Relaxed structures: TiAu8

In TiAu8, one Au atom in 24 (next to 11 Au and 1 Ti) was replaced by Cu, Pd or Pt. All runs used one cell of 27 atoms, in which the atoms and the lattice relaxed.

TiAu8 (I4/mmm), relaxed in HISS:
{"group": "I4/mmm", "cell": {"a": 8.946, "c": 3.896}, "sites": [["Au", "8h", 0.1605, 0.1605, 0.5], ["Au", "8i", 0, 0.3299, 0], ["Ti", "2a", 0, 0, 0]]}

Cu substituting for Au (next to 11 Au and 1 Ti) in TiAu8 (I4/mmm), 1 in 24, relaxed in r2SCAN:
{"group": "Imm2", "cell": {"a": 8.891, "b": 11.746, "c": 8.893}, "sites": [["Au", "2a", 0, 0, 0.3367], ["Au", "4c", 0.1601, 0.5, 0.8395], ["Au", "4c", 0.1604, 0.5, 0.1579], ["Au", "4c", 0.1681, 0.5, 0.5025], ["Au", "4d", 0, 0.3312, 0.6739], ["Au", "4d", 0, 0.3333, 0.3297], ["Au", "8e", 0.1577, 0.1573, 0.8348], ["Au", "8e", 0.1611, 0.1668, 0.1615], ["Au", "8e", 0.1692, 0.1664, 0.5019], ["Cu", "2a", 0, 0, 0.6627], ["Ti", "2a", 0, 0, 0.0047], ["Ti", "4d", 0, 0.3283, 0.9979]]}

Cu substituting for Au (next to 11 Au and 1 Ti) in TiAu8 (I4/mmm), 1 in 24, relaxed in PBEsol:
{"group": "Imm2", "cell": {"a": 8.759, "b": 11.772, "c": 8.747}, "sites": [["Au", "2a", 0, 0, 0.3352], ["Au", "4c", 0.161, 0.5, 0.8388], ["Au", "4c", 0.1621, 0.5, 0.1596], ["Au", "4c", 0.1691, 0.5, 0.5017], ["Au", "4d", 0, 0.332, 0.6723], ["Au", "4d", 0, 0.3336, 0.3298], ["Au", "8e", 0.1585, 0.1596, 0.835], ["Au", "8e", 0.1617, 0.1672, 0.1621], ["Au", "8e", 0.1687, 0.166, 0.5017], ["Cu", "2a", 0, 0, 0.6649], ["Ti", "2a", 0, 0, 0.0035], ["Ti", "4d", 0, 0.3301, 0.9983]]}

Cu substituting for Au (next to 11 Au and 1 Ti) in TiAu8 (I4/mmm), 1 in 24, relaxed in HSE06:
{"group": "Imm2", "cell": {"a": 8.926, "b": 11.655, "c": 8.935}, "sites": [["Au", "2a", 0, 0, 0.3368], ["Au", "4c", 0.1598, 0.5, 0.8401], ["Au", "4c", 0.1599, 0.5, 0.1576], ["Au", "4c", 0.1679, 0.5, 0.5023], ["Au", "4d", 0, 0.3312, 0.6734], ["Au", "4d", 0, 0.3335, 0.3299], ["Au", "8e", 0.158, 0.1577, 0.8352], ["Au", "8e", 0.1612, 0.1664, 0.1621], ["Au", "8e", 0.1696, 0.1671, 0.5015], ["Cu", "2a", 0, 0, 0.6612], ["Ti", "2a", 0, 0, 0.0046], ["Ti", "4d", 0, 0.327, 0.9979]]}

Cu substituting for Au (next to 11 Au and 1 Ti) in TiAu8 (I4/mmm), 1 in 24, relaxed in HISS:
{"group": "Imm2", "cell": {"a": 8.983, "b": 11.575, "c": 8.919}, "sites": [["Au", "2a", 0, 0, 0.3367], ["Au", "4c", 0.1624, 0.5, 0.8421], ["Au", "4c", 0.1634, 0.5, 0.1561], ["Au", "4c", 0.1676, 0.5, 0.502], ["Au", "4d", 0, 0.3334, 0.6751], ["Au", "4d", 0, 0.3357, 0.3272], ["Au", "8e", 0.158, 0.1583, 0.8352], ["Au", "8e", 0.1614, 0.1663, 0.1625], ["Au", "8e", 0.1663, 0.169, 0.5015], ["Cu", "2a", 0, 0, 0.6615], ["Ti", "2a", 0, 0, 0.0034], ["Ti", "4d", 0, 0.3272, 0.9983]]}

Pd substituting for Au (next to 11 Au and 1 Ti) in TiAu8 (I4/mmm), 1 in 24, relaxed in r2SCAN:
{"group": "Imm2", "cell": {"a": 8.869, "b": 11.895, "c": 8.847}, "sites": [["Au", "2a", 0, 0, 0.3321], ["Au", "4c", 0.1612, 0.5, 0.1624], ["Au", "4c", 0.1615, 0.5, 0.8401], ["Au", "4c", 0.17, 0.5, 0.4971], ["Au", "4d", 0, 0.3306, 0.3287], ["Au", "4d", 0, 0.3346, 0.6706], ["Au", "8e", 0.1601, 0.1643, 0.1581], ["Au", "8e", 0.1622, 0.1695, 0.8375], ["Au", "8e", 0.1684, 0.1644, 0.5039], ["Pd", "2a", 0, 0, 0.6843], ["Ti", "2a", 0, 0, 0.9857], ["Ti", "4d", 0, 0.3339, 0.0011]]}

Pd substituting for Au (next to 11 Au and 1 Ti) in TiAu8 (I4/mmm), 1 in 24, relaxed in PBEsol:
{"group": "Imm2", "cell": {"a": 8.737, "b": 11.882, "c": 8.727}, "sites": [["Au", "2a", 0, 0, 0.3319], ["Au", "4c", 0.1619, 0.5, 0.8392], ["Au", "4c", 0.1622, 0.5, 0.1624], ["Au", "4c", 0.17, 0.5, 0.498], ["Au", "4d", 0, 0.3315, 0.3293], ["Au", "4d", 0, 0.3342, 0.6703], ["Au", "8e", 0.1609, 0.165, 0.1596], ["Au", "8e", 0.1623, 0.1685, 0.8372], ["Au", "8e", 0.1685, 0.1647, 0.5029], ["Pd", "2a", 0, 0, 0.681], ["Ti", "2a", 0, 0, 0.9879], ["Ti", "4d", 0, 0.3336, 0.001]]}

Pd substituting for Au (next to 11 Au and 1 Ti) in TiAu8 (I4/mmm), 1 in 24, relaxed in HSE06:
{"group": "Imm2", "cell": {"a": 8.912, "b": 11.854, "c": 8.837}, "sites": [["Au", "2a", 0, 0, 0.3292], ["Au", "4c", 0.1608, 0.5, 0.1641], ["Au", "4c", 0.1621, 0.5, 0.8388], ["Au", "4c", 0.1704, 0.5, 0.4962], ["Au", "4d", 0, 0.3294, 0.3298], ["Au", "4d", 0, 0.3348, 0.6693], ["Au", "8e", 0.16, 0.1648, 0.1572], ["Au", "8e", 0.1632, 0.1721, 0.8383], ["Au", "8e", 0.1672, 0.1627, 0.5049], ["Pd", "2a", 0, 0, 0.6906], ["Ti", "2a", 0, 0, 0.9797], ["Ti", "4d", 0, 0.3375, 0.0013]]}

Pd substituting for Au (next to 11 Au and 1 Ti) in TiAu8 (I4/mmm), 1 in 24, relaxed in HISS:
{"group": "Imm2", "cell": {"a": 8.967, "b": 11.705, "c": 8.866}, "sites": [["Au", "2a", 0, 0, 0.3265], ["Au", "4c", 0.1599, 0.5, 0.1654], ["Au", "4c", 0.162, 0.5, 0.8379], ["Au", "4c", 0.1683, 0.5, 0.4963], ["Au", "4d", 0, 0.3279, 0.3309], ["Au", "4d", 0, 0.3336, 0.669], ["Au", "8e", 0.1606, 0.1653, 0.1564], ["Au", "8e", 0.1642, 0.1726, 0.8391], ["Au", "8e", 0.1662, 0.161, 0.5053], ["Pd", "2a", 0, 0, 0.6913], ["Ti", "2a", 0, 0, 0.9789], ["Ti", "4d", 0, 0.3384, 0.0008]]}

Pt substituting for Au (next to 11 Au and 1 Ti) in TiAu8 (I4/mmm), 1 in 24, relaxed in r2SCAN:
{"group": "Imm2", "cell": {"a": 8.851, "b": 11.851, "c": 8.912}, "sites": [["Au", "2a", 0, 0, 0.3292], ["Au", "4c", 0.1616, 0.5, 0.1643], ["Au", "4c", 0.1627, 0.5, 0.8407], ["Au", "4c", 0.1697, 0.5, 0.4955], ["Au", "4d", 0, 0.3289, 0.3282], ["Au", "4d", 0, 0.3367, 0.6695], ["Au", "8e", 0.1597, 0.1635, 0.1552], ["Au", "8e", 0.1644, 0.1747, 0.8384], ["Au", "8e", 0.1664, 0.1624, 0.5059], ["Pt", "2a", 0, 0, 0.6938], ["Ti", "2a", 0, 0, 0.9776], ["Ti", "4d", 0, 0.3371, 0.0024]]}

Pt substituting for Au (next to 11 Au and 1 Ti) in TiAu8 (I4/mmm), 1 in 24, relaxed in PBEsol:
{"group": "Imm2", "cell": {"a": 8.729, "b": 11.86, "c": 8.763}, "sites": [["Au", "2a", 0, 0, 0.3302], ["Au", "4c", 0.1622, 0.5, 0.1635], ["Au", "4c", 0.1623, 0.5, 0.8393], ["Au", "4c", 0.1696, 0.5, 0.4972], ["Au", "4d", 0, 0.3305, 0.3292], ["Au", "4d", 0, 0.3354, 0.6694], ["Au", "8e", 0.1606, 0.1643, 0.1579], ["Au", "8e", 0.1639, 0.1721, 0.8378], ["Au", "8e", 0.1675, 0.1634, 0.504], ["Pt", "2a", 0, 0, 0.6883], ["Ti", "2a", 0, 0, 0.9815], ["Ti", "4d", 0, 0.3354, 0.0021]]}

Pt substituting for Au (next to 11 Au and 1 Ti) in TiAu8 (I4/mmm), 1 in 24, relaxed in HSE06:
{"group": "Imm2", "cell": {"a": 8.904, "b": 11.782, "c": 8.915}, "sites": [["Au", "2a", 0, 0, 0.3272], ["Au", "4c", 0.1611, 0.5, 0.1654], ["Au", "4c", 0.1632, 0.5, 0.8395], ["Au", "4c", 0.1703, 0.5, 0.4953], ["Au", "4d", 0, 0.3284, 0.3298], ["Au", "4d", 0, 0.3365, 0.6685], ["Au", "8e", 0.1595, 0.1645, 0.155], ["Au", "8e", 0.1647, 0.1758, 0.8389], ["Au", "8e", 0.1655, 0.1612, 0.5064], ["Pt", "2a", 0, 0, 0.6967], ["Ti", "2a", 0, 0, 0.9741], ["Ti", "4d", 0, 0.3399, 0.002]]}

Pt substituting for Au (next to 11 Au and 1 Ti) in TiAu8 (I4/mmm), 1 in 24, relaxed in HISS:
{"group": "Imm2", "cell": {"a": 8.964, "b": 11.653, "c": 8.921}, "sites": [["Au", "2a", 0, 0, 0.3258], ["Au", "4c", 0.1604, 0.5, 0.1657], ["Au", "4c", 0.1633, 0.5, 0.8394], ["Au", "4c", 0.1684, 0.5, 0.4953], ["Au", "4d", 0, 0.3276, 0.3301], ["Au", "4d", 0, 0.336, 0.6689], ["Au", "8e", 0.1599, 0.1645, 0.1544], ["Au", "8e", 0.1643, 0.1604, 0.5068], ["Au", "8e", 0.1658, 0.1759, 0.8392], ["Pt", "2a", 0, 0, 0.6973], ["Ti", "2a", 0, 0, 0.9735], ["Ti", "4d", 0, 0.3395, 0.0013]]}
